Cubic RuNiPtGa from first principles

This crystal was modelled from RuCoPtAl (F-43m; itself made from RuCoAl2 by substitution) by replacing Co by Ni, then replacing Al by Ga.

Structure relaxed by PBEsol in the program VASP. Relaxed separately: the machine-learned potential MACE-MPA-0 and SOGGA (VASP).

Computing times, on virtual CPUs of a shared Intel Xeon server
Method | k-points | One run
PBEsol (VASP) | 11×11×11 | not given
SOGGA (VASP) | 11×11×11 | not given
r2SCAN (GPAW) | 11×11×11 | 2.3 min on 2 CPUs
RPA@PBEsol (VASP) | n/a | not given
MACE-MPA-0 | n/a | under 1 s on 1 CPU
One run is the wall time to compute the 4-atom cell from scratch, at fixed geometry with those k-points, plus any analysis of its bands, orbitals and charges, which differs between methods. The RPA's time for a cell covers about twenty starts of its program, on the primitive cell and several k-meshes, which count as one run.

A machine-learned potential finds that this structure, once disturbed, distorts and gains at least 83 meV per atom. The properties listed below are for a state with no moment on Ni. The Fermi velocity is from interpolated bands, which at times puts it 10 to 20% too low. SOGGA is a GGA for solids, which keeps the gradient expansion to second order. The density of states is a broadened average over interpolated bands, and can be 20% or more from the value at the Fermi level itself.

data_RuNiPtGa
_symmetry_space_group_name_H-M 'F-43m'
_symmetry_Int_Tables_number 216
_cell_length_a 5.983
_cell_length_b 5.983
_cell_length_c 5.983
_cell_angle_alpha 90
_cell_angle_beta 90
_cell_angle_gamma 90
loop_
_atom_site_label
_atom_site_fract_x
_atom_site_fract_y
_atom_site_fract_z
Ga1 0.25 0.25 0.75
Ni1 0 0 0
Ru1 0 0 0.5
Pt1 0.25 0.25 0.25

At 0 K, SOGGA finds no imaginary vibration at the zone centre, though MACE-MPA-0 finds it unstable against strain. The RPA's numerical error is about 5 meV per atom in a crystal with a clear gap and 15 in one without (40 in a magnetic metal), or at times three times that, so it doesn't resolve smaller differences. Its formation energies count from magnetic elements whose own energies can be 0.1 to 0.2 eV per atom off. In RPA@PBEsol (VASP), at the PBEsol geometry and so with some strain energy, this crystal's formation energy from the elements is −0.075 eV/atom.

Property | PBEsol | MACE-MPA-0 | SOGGA
Formation energy (eV/atom) | −0.069 | −0.093 | −0.078
Volume per atom (Å³) | 13.39 | 13.94 | 13.25
Density of states at E_F (states/eV per atom) | 1.46 | n/a | 1.44
Highest phonon at Γ (cm⁻¹) | n/a | 179 | 207
Mean Fermi velocity (10⁵ m/s) | 1.6 | n/a | 1.7

It has no band gap in PBEsol, and the states at the Fermi level are mainly Ru d, Ni d and Pt d.